Relaxed structures: CoNi5Ge2

In CoNi5Ge2, one Ge atom in 8 was replaced by Si or Zn. All runs used one cell of 32 atoms, in which the atoms and the lattice relaxed.

CoNi5Ge2 (Pbam), spin-polarized, relaxed in r2SCAN:
{"group": "Pbam", "cell": {"a": 5.012, "b": 10.035, "c": 3.518}, "sites": [["Co", "2a", 0, 0, 0], ["Ge", "4h", 0.2459, 0.8755, 0.5], ["Ni", "2c", 0, 0.5, 0], ["Ni", "4g", 0.0064, 0.2499, 0], ["Ni", "4h", 0.2459, 0.6249, 0.5]]}

CoNi5Ge2 (Pbam), spin-polarized, relaxed in PBEsol:
{"group": "Pbam", "cell": {"a": 4.995, "b": 9.983, "c": 3.506}, "sites": [["Co", "2a", 0, 0, 0], ["Ge", "4h", 0.2436, 0.8768, 0.5], ["Ni", "2c", 0, 0.5, 0], ["Ni", "4g", 0.0072, 0.25, 0], ["Ni", "4h", 0.2454, 0.6256, 0.5]]}

Si substituting for Ge in CoNi5Ge2 (Pbam), 1 in 8, spin-polarized, relaxed in r2SCAN:
32
Lattice="-5.0002 -0.0014 -3.5091 5.0002 0.0014 -3.5091 -0.0028 -10.0111 0" pbc="T T T"
Ni -0.001 -5.001 -7.015
Ni -0.023 -2.486 -6.998
Co 0.015 -0.02 -6.992
Ge -1.239 -8.771 -5.264
Ni 1.269 -8.791 -5.264
Ni -1.235 -6.256 -5.264
Ge 1.268 -6.251 -5.264
Ge -1.28 -3.754 -5.264
Ni 1.226 -3.722 -5.264
Ni -1.254 -1.253 -5.264
Si 1.228 -1.244 -5.264
Ni -4.97 -7.517 -3.505
Ni -2.471 -7.513 -3.506
Ni 0.031 -7.516 -3.513
Ni 2.529 -7.512 -3.513
Co -2.503 -5 -3.505
Ni -0.001 -5.001 -3.512
Co 2.497 -4.998 -3.514
Ni -2.545 -2.486 -3.487
Ni -0.023 -2.486 -3.53
Ni 2.455 -2.484 -3.531
Ni -2.508 -0.016 -3.489
Co 0.015 -0.02 -3.535
Ni 2.493 -0.015 -3.529
Ge -1.223 -8.773 -1.755
Ni 1.267 -8.771 -1.755
Ni -1.229 -6.257 -1.755
Ge 1.268 -6.251 -1.755
Ge -1.266 -3.753 -1.755
Ni 1.229 -3.743 -1.755
Ni -1.288 -1.251 -1.755
Ge 1.229 -1.245 -1.755

Si substituting for Ge in CoNi5Ge2 (Pbam), 1 in 8, spin-polarized, relaxed in PBEsol:
32
Lattice="-4.9847 -0.001 -3.4973 4.9847 0.001 -3.4973 -0.0021 -9.9629 0" pbc="T T T"
Ni 0 -4.977 -6.991
Co 0.014 -0.019 -6.971
Ge -1.223 -8.74 -5.246
Ni 1.267 -8.74 -5.246
Ni -1.228 -6.233 -5.246
Ge 1.276 -6.207 -5.246
Ge -1.286 -3.749 -5.246
Ni 1.221 -3.7 -5.246
Ni -1.254 -1.253 -5.246
Si 1.212 -1.224 -5.246
Ni -4.95 -7.48 -3.493
Ni -2.459 -7.477 -3.493
Ni 0.035 -7.479 -3.501
Ni 2.525 -7.476 -3.501
Co -2.494 -4.976 -3.494
Ni 0 -4.977 -3.501
Co 2.49 -4.975 -3.501
Ni -2.54 -2.474 -3.478
Ni -0.028 -2.477 -3.516
Ni 2.444 -2.473 -3.517
Ni 4.957 -2.476 -3.479
Ni -2.499 -0.015 -3.479
Co 0.014 -0.019 -3.521
Ni 2.485 -0.014 -3.516
Ge -1.208 -8.742 -1.749
Ni 1.267 -8.722 -1.749
Ni -1.222 -6.234 -1.749
Ge 1.277 -6.208 -1.749
Ge -1.274 -3.749 -1.749
Ni 1.222 -3.718 -1.749
Ni -1.284 -1.252 -1.749
Ge 1.214 -1.227 -1.749

Zn substituting for Ge in CoNi5Ge2 (Pbam), 1 in 8, spin-polarized, relaxed in r2SCAN:
32
Lattice="-5.0083 0.002 -3.5201 5.0083 -0.002 -3.5201 0.004 -10.041 0" pbc="T T T"
Ge -1.217 -8.811 -5.28
Ni 1.277 -8.779 -5.28
Ni -1.219 -6.276 -5.28
Ge 1.279 -6.271 -5.28
Ni 1.23 -3.776 -5.28
Ge -1.26 -3.748 -5.28
Ni -1.267 -1.253 -5.28
Zn 1.235 -1.26 -5.28
Ni -2.507 -10.038 -3.525
Co -0.001 -10.036 -3.503
Ni 2.501 -10.04 -3.515
Ni -4.975 -7.527 -3.523
Ni -2.464 -7.526 -3.523
Ni 0.033 -7.529 -3.517
Ni 2.544 -7.528 -3.517
Co -2.497 -5.019 -3.524
Ni 0 -5.024 -3.517
Co 2.511 -5.021 -3.517
Ni -2.537 -2.517 -3.531
Ni -0.03 -2.511 -3.512
Ni 2.472 -2.519 -3.509
Ni 4.979 -2.513 -3.528
Ge -1.241 -8.805 -1.76
Ni 1.283 -8.77 -1.76
Ni -1.233 -6.274 -1.76
Ge 1.278 -6.27 -1.76
Ni 1.228 -3.775 -1.76
Ge -1.283 -3.748 -1.76
Ni -1.282 -1.259 -1.76
Ge 1.235 -1.255 -1.76
Co -0.001 -10.036 -0.017
Ni 0 -5.024 -0.003

Zn substituting for Ge in CoNi5Ge2 (Pbam), 1 in 8, spin-polarized, relaxed in PBEsol:
32
Lattice="-4.9955 0.0028 -3.5079 4.9955 -0.0028 -3.5079 0.0057 -9.984 0" pbc="T T T"
Ge -1.207 -8.766 -5.262
Ni 1.271 -8.733 -5.262
Ni -1.216 -6.243 -5.262
Ge 1.282 -6.229 -5.262
Ni 1.228 -3.755 -5.262
Ge -1.262 -3.739 -5.262
Ni -1.258 -1.245 -5.262
Zn 1.233 -1.249 -5.262
Ni -2.499 -9.981 -3.515
Co -0.001 -9.977 -3.486
Ni 2.497 -9.984 -3.501
Ni -4.96 -7.486 -3.511
Ni -2.456 -7.481 -3.511
Ni 0.036 -7.489 -3.505
Ni 2.539 -7.484 -3.505
Co -2.491 -4.989 -3.512
Ni 0 -4.995 -3.505
Co 2.505 -4.992 -3.504
Ni -2.529 -2.505 -3.521
Ni -0.03 -2.492 -3.501
Ni 2.466 -2.507 -3.495
Ni 4.966 -2.494 -3.515
Ge -1.237 -8.758 -1.754
Ni 1.278 -8.721 -1.754
Ni -1.228 -6.24 -1.754
Ge 1.282 -6.225 -1.754
Ni 1.225 -3.75 -1.754
Ge -1.285 -3.737 -1.754
Ni -1.274 -1.253 -1.754
Ge 1.229 -1.24 -1.754
Co -0.001 -9.977 -0.022
Ni 0 -4.995 -0.003
